Relaxed structures from a DFT study of interstitial H in BeO (P63mc)

They can include metastable forms, forms that only their symmetry keeps from distorting, and reference structures, such as a clean host or a free molecule. Many lattices were held, and may come from another functional.

A supercell with the defect (36 Be, 1 H and 36 O atoms, charge -1), relaxed in r2SCAN:
73
Lattice="8.0785 0 0 4.0393 6.9962 0 0 0 8.7474" pbc="T T T"
Be 5.562 1.654 0.048
Be 7.905 1.654 0.048
Be 6.733 3.684 0.048
H 6.732 2.332 0.525
O 4.043 3.884 1.649
O 9.424 3.884 1.649
O 10.773 6.22 1.649
O 5.346 1.529 1.74
O 8.121 1.529 1.74
O 2.694 1.551 1.662
O 6.734 3.933 1.74
O 5.389 6.218 1.662
O 8.078 6.218 1.662
Be 1.358 0.771 2.199
Be 4.024 0.771 2.199
Be 6.73 0.781 2.211
Be 2.691 3.104 2.173
Be 5.386 3.109 2.211
Be 8.075 3.11 2.211
Be 4.043 5.446 2.173
Be 9.417 5.446 2.173
Be 6.73 5.458 2.199
O 2.691 3.107 3.829
O 4.041 5.445 3.829
O 9.42 5.445 3.829
O 1.357 0.772 3.863
O 4.025 0.772 3.862
O 6.73 0.772 3.856
O 5.378 3.114 3.856
O 8.082 3.114 3.856
O 6.73 5.457 3.863
Be 2.694 1.549 4.394
Be 5.379 1.548 4.377
Be 8.088 1.548 4.377
Be 4.033 3.89 4.364
Be 6.733 3.895 4.377
Be 9.434 3.89 4.364
Be 5.391 6.219 4.394
Be 8.076 6.22 4.394
Be 10.773 6.208 4.364
O 2.694 1.557 6.039
O 5.384 1.551 6.011
O 8.083 1.551 6.011
O 4.023 3.895 5.993
O 6.734 3.889 6.011
O 9.444 3.895 5.993
O 5.384 6.216 6.039
O 8.083 6.215 6.039
O 10.773 6.197 5.993
Be 6.73 0.756 6.529
Be 5.364 3.122 6.529
Be 8.096 3.122 6.529
Be 1.335 0.784 6.602
Be 4.047 0.784 6.602
Be 2.691 3.113 6.561
Be 4.036 5.442 6.561
Be 6.73 5.432 6.602
Be 9.425 5.442 6.561
O 6.73 0.667 8.115
O 5.287 3.167 8.115
O 8.174 3.167 8.115
O 1.338 0.782 8.227
O 4.044 0.782 8.227
O 2.691 3.116 8.208
O 4.032 5.44 8.208
O 6.73 5.435 8.227
O 9.428 5.44 8.208
Be 2.694 1.541 8.741
Be 4.027 3.893 8.724
Be 9.439 3.893 8.724
Be 5.397 6.223 8.741
Be 8.069 6.223 8.741
Be 10.773 6.202 8.724

A supercell with the defect (96 Be, 1 H and 96 O atoms, charge -1), relaxed in r2SCAN:
193
Lattice="10.7714 0 0 5.3857 9.3283 0 0 0 13.1211" pbc="T T T"
Be 8.256 1.657 0.048
Be 10.592 1.658 0.048
Be 9.425 3.68 0.048
H 9.424 2.332 0.524
O 8.036 1.53 1.741
O 10.814 1.53 1.741
O 2.699 1.554 1.659
O 5.378 1.554 1.66
O 4.039 3.888 1.656
O 6.732 3.886 1.652
O 9.425 3.936 1.741
O 12.117 3.886 1.652
O 5.384 6.218 1.656
O 8.075 6.225 1.66
O 10.774 6.225 1.659
O 13.465 6.218 1.656
O 6.736 8.545 1.66
O 12.114 8.545 1.66
O 9.425 8.551 1.657
O 14.81 8.551 1.652
Be 1.361 0.769 2.199
Be 4.039 0.78 2.182
Be 6.718 0.769 2.2
Be 9.425 0.78 2.213
Be 2.69 3.107 2.181
Be 5.389 3.107 2.181
Be 8.081 3.108 2.213
Be 10.77 3.109 2.213
Be 4.039 5.442 2.183
Be 6.736 5.44 2.181
Be 12.114 5.44 2.181
Be 9.425 5.458 2.199
Be 5.386 7.778 2.181
Be 8.077 7.773 2.182
Be 10.773 7.773 2.182
Be 13.464 7.778 2.181
O 4.039 0.777 3.845
O 2.693 3.109 3.843
O 5.386 3.109 3.843
O 4.039 5.442 3.84
O 6.733 5.442 3.843
O 12.118 5.442 3.843
O 5.386 7.774 3.843
O 8.079 7.774 3.845
O 10.771 7.774 3.845
O 13.464 7.774 3.843
O 1.36 0.77 3.864
O 6.719 0.77 3.864
O 9.425 0.771 3.868
O 8.073 3.113 3.868
O 10.777 3.113 3.868
O 9.425 5.457 3.864
Be 2.696 1.552 4.378
Be 5.382 1.552 4.378
Be 8.072 1.551 4.379
Be 10.777 1.551 4.379
Be 4.039 3.886 4.369
Be 6.729 3.888 4.379
Be 9.425 3.894 4.379
Be 12.12 3.888 4.379
Be 5.386 6.219 4.369
Be 8.078 6.223 4.378
Be 10.771 6.223 4.378
Be 13.463 6.219 4.369
Be 6.735 8.549 4.378
Be 12.114 8.549 4.378
Be 14.81 8.548 4.379
Be 9.425 8.551 4.375
O 2.696 1.555 6.032
O 5.382 1.555 6.031
O 8.075 1.553 6.033
O 10.774 1.553 6.033
O 4.039 3.887 6.023
O 6.728 3.889 6.03
O 9.425 3.89 6.033
O 12.122 3.889 6.03
O 5.385 6.218 6.023
O 8.076 6.221 6.031
O 10.773 6.221 6.032
O 13.465 6.218 6.023
O 6.733 8.548 6.031
O 12.116 8.547 6.031
O 14.81 8.546 6.03
O 9.425 8.551 6.032
Be 1.349 0.776 6.563
Be 4.039 0.777 6.568
Be 6.73 0.776 6.563
Be 9.425 0.777 6.56
Be 2.696 3.109 6.561
Be 5.383 3.109 6.561
Be 8.078 3.11 6.56
Be 10.772 3.11 6.56
Be 4.039 5.442 6.557
Be 6.732 5.444 6.561
Be 9.425 5.444 6.563
Be 12.119 5.444 6.561
Be 5.388 7.772 6.561
Be 8.079 7.774 6.568
Be 10.771 7.774 6.568
Be 13.462 7.772 6.561
O 1.351 0.775 8.21
O 4.039 0.776 8.218
O 6.728 0.775 8.21
O 9.425 0.774 8.204
O 2.697 3.107 8.206
O 5.381 3.107 8.206
O 8.076 3.111 8.204
O 10.774 3.111 8.204
O 4.039 5.442 8.207
O 6.732 5.447 8.206
O 9.425 5.446 8.21
O 12.118 5.447 8.206
O 5.39 7.771 8.206
O 8.08 7.774 8.218
O 10.77 7.774 8.218
O 13.46 7.771 8.206
Be 8.076 1.553 8.744
Be 10.773 1.553 8.744
Be 4.039 3.886 8.747
Be 6.725 3.891 8.736
Be 9.425 3.889 8.744
Be 12.124 3.89 8.736
Be 5.386 6.219 8.747
Be 13.463 6.219 8.747
Be 14.81 8.543 8.736
Be 2.691 1.553 8.756
Be 5.387 1.553 8.756
Be 8.08 6.218 8.756
Be 10.769 6.218 8.756
Be 6.732 8.552 8.756
Be 9.425 8.551 8.758
Be 12.117 8.552 8.756
O 2.692 1.556 10.401
O 5.386 1.556 10.401
O 8.076 1.553 10.375
O 10.773 1.553 10.375
O 4.039 3.889 10.392
O 6.71 3.899 10.364
O 9.425 3.889 10.375
O 12.139 3.899 10.364
O 5.384 6.218 10.392
O 8.077 6.217 10.401
O 10.772 6.217 10.401
O 13.466 6.218 10.392
O 14.81 8.526 10.364
O 6.73 8.55 10.401
O 9.425 8.551 10.403
O 12.119 8.55 10.401
Be 4.039 0.78 10.946
Be 9.425 0.754 10.901
Be 2.695 3.111 10.933
Be 5.384 3.111 10.933
Be 8.058 3.122 10.901
Be 10.792 3.122 10.901
Be 4.039 5.442 10.934
Be 6.73 5.443 10.933
Be 12.12 5.443 10.933
Be 5.385 7.771 10.933
Be 8.077 7.773 10.946
Be 10.773 7.773 10.946
Be 13.465 7.771 10.933
Be 1.333 0.786 10.965
Be 6.746 0.786 10.965
Be 9.425 5.426 10.965
O 9.425 0.657 12.488
O 7.975 3.169 12.488
O 10.875 3.169 12.489
O 1.341 0.781 12.594
O 4.04 0.777 12.59
O 6.738 0.781 12.595
O 2.711 3.114 12.582
O 5.368 3.114 12.582
O 4.039 5.442 12.585
O 9.425 5.435 12.594
O 6.72 5.455 12.583
O 12.131 5.455 12.582
O 5.391 7.756 12.583
O 8.079 7.774 12.59
O 10.771 7.774 12.59
O 13.459 7.756 12.582
Be 2.671 1.55 13.117
Be 5.407 1.55 13.117
Be 4.039 3.883 13.118
Be 6.712 3.898 13.099
Be 12.138 3.898 13.099
Be 5.388 6.22 13.118
Be 8.093 6.202 13.117
Be 10.756 6.202 13.117
Be 13.461 6.22 13.118
Be 14.81 8.528 13.099
Be 6.724 8.572 13.117
Be 9.425 8.551 13.119
Be 12.125 8.572 13.117

A supercell with the defect (36 Be, 1 H and 36 O atoms, charge -1), relaxed in HSE06 with r2SCAN's correction to the forces for the k-mesh:
73
Lattice="8.0527 0 0 4.0263 6.9738 0 0 0 8.7199" pbc="T T T"
Be 5.544 1.649 0.049
Be 7.88 1.649 0.048
Be 6.712 3.672 0.048
H 6.711 2.324 0.538
O 4.03 3.872 1.643
O 9.394 3.872 1.643
O 10.738 6.2 1.643
O 2.686 1.546 1.656
O 5.328 1.524 1.734
O 8.096 1.524 1.734
O 6.712 3.921 1.734
O 5.372 6.199 1.656
O 8.052 6.198 1.656
Be 1.356 0.767 2.194
Be 4.01 0.767 2.194
Be 6.709 0.779 2.202
Be 2.683 3.094 2.167
Be 5.369 3.099 2.202
Be 8.049 3.099 2.202
Be 4.03 5.428 2.167
Be 6.709 5.442 2.194
Be 9.388 5.428 2.167
O 1.352 0.769 3.85
O 4.012 0.769 3.85
O 6.709 0.77 3.843
O 2.682 3.097 3.816
O 5.361 3.104 3.843
O 8.056 3.104 3.843
O 4.028 5.427 3.816
O 6.709 5.439 3.85
O 9.389 5.428 3.816
Be 4.02 3.878 4.349
Be 9.403 3.877 4.349
Be 10.738 6.189 4.349
Be 2.685 1.545 4.38
Be 5.362 1.544 4.362
Be 8.062 1.544 4.362
Be 6.712 3.882 4.362
Be 5.373 6.199 4.38
Be 8.051 6.199 4.38
O 5.367 1.547 5.991
O 8.057 1.547 5.991
O 2.686 1.551 6.02
O 4.011 3.883 5.974
O 6.712 3.876 5.991
O 9.413 3.883 5.974
O 5.367 6.196 6.02
O 8.057 6.196 6.02
O 10.738 6.178 5.974
Be 6.709 0.754 6.507
Be 2.683 3.103 6.541
Be 5.348 3.111 6.507
Be 8.07 3.112 6.507
Be 4.023 5.424 6.541
Be 9.395 5.424 6.541
Be 1.331 0.781 6.581
Be 4.034 0.781 6.581
Be 6.709 5.415 6.581
O 6.709 0.667 8.091
O 5.272 3.155 8.091
O 8.145 3.155 8.091
O 1.333 0.78 8.202
O 4.032 0.78 8.202
O 2.682 3.106 8.182
O 4.02 5.423 8.182
O 6.709 5.417 8.202
O 9.397 5.423 8.182
Be 2.685 1.536 8.714
Be 4.014 3.88 8.698
Be 9.409 3.881 8.698
Be 5.38 6.204 8.714
Be 8.043 6.204 8.714
Be 10.738 6.182 8.698

A supercell with the defect (36 Be, 1 H and 36 O atoms, charge -1), relaxed in PBEsol with r2SCAN's correction to the forces for the k-mesh:
73
Lattice="8.0834 0 0 4.0417 7.0004 0 0 0 8.7516" pbc="T T T"
Be 5.56 1.652 0.046
Be 7.915 1.652 0.046
Be 6.737 3.692 0.046
H 6.736 2.333 0.546
O 4.045 3.886 1.649
O 9.43 3.886 1.649
O 10.78 6.223 1.649
O 5.347 1.529 1.741
O 8.129 1.529 1.741
O 2.696 1.552 1.662
O 6.738 3.938 1.741
O 5.393 6.222 1.663
O 8.083 6.222 1.663
Be 1.362 0.769 2.204
Be 4.023 0.769 2.204
Be 6.735 0.783 2.207
Be 2.693 3.106 2.175
Be 5.391 3.11 2.207
Be 8.078 3.11 2.207
Be 4.046 5.449 2.175
Be 9.423 5.449 2.175
Be 6.734 5.465 2.204
O 2.692 3.108 3.83
O 4.044 5.449 3.83
O 9.425 5.449 3.83
O 1.358 0.772 3.864
O 4.027 0.772 3.864
O 6.734 0.773 3.856
O 5.381 3.116 3.856
O 8.087 3.116 3.856
O 6.734 5.461 3.864
Be 5.382 1.55 4.376
Be 8.093 1.55 4.376
Be 2.696 1.551 4.397
Be 4.035 3.892 4.364
Be 6.737 3.897 4.376
Be 9.44 3.892 4.364
Be 5.393 6.223 4.397
Be 8.082 6.223 4.397
Be 10.779 6.212 4.364
O 2.696 1.557 6.043
O 5.387 1.552 6.012
O 8.088 1.552 6.012
O 4.026 3.898 5.995
O 6.738 3.891 6.012
O 9.45 3.898 5.995
O 5.388 6.22 6.043
O 8.087 6.22 6.043
O 10.779 6.201 5.995
Be 6.734 0.757 6.528
Be 5.368 3.123 6.529
Be 8.1 3.123 6.528
Be 1.336 0.785 6.605
Be 4.049 0.785 6.605
Be 2.693 3.115 6.565
Be 4.038 5.445 6.565
Be 6.734 5.435 6.605
Be 9.431 5.445 6.565
O 6.734 0.669 8.119
O 5.292 3.167 8.119
O 8.176 3.168 8.119
O 1.335 0.785 8.234
O 4.049 0.785 8.234
O 2.692 3.118 8.213
O 4.035 5.444 8.213
O 6.734 5.434 8.234
O 9.433 5.444 8.213
Be 2.696 1.543 8.747
Be 4.03 3.895 8.731
Be 9.445 3.895 8.731
Be 5.4 6.227 8.747
Be 8.075 6.227 8.747
Be 10.779 6.206 8.731
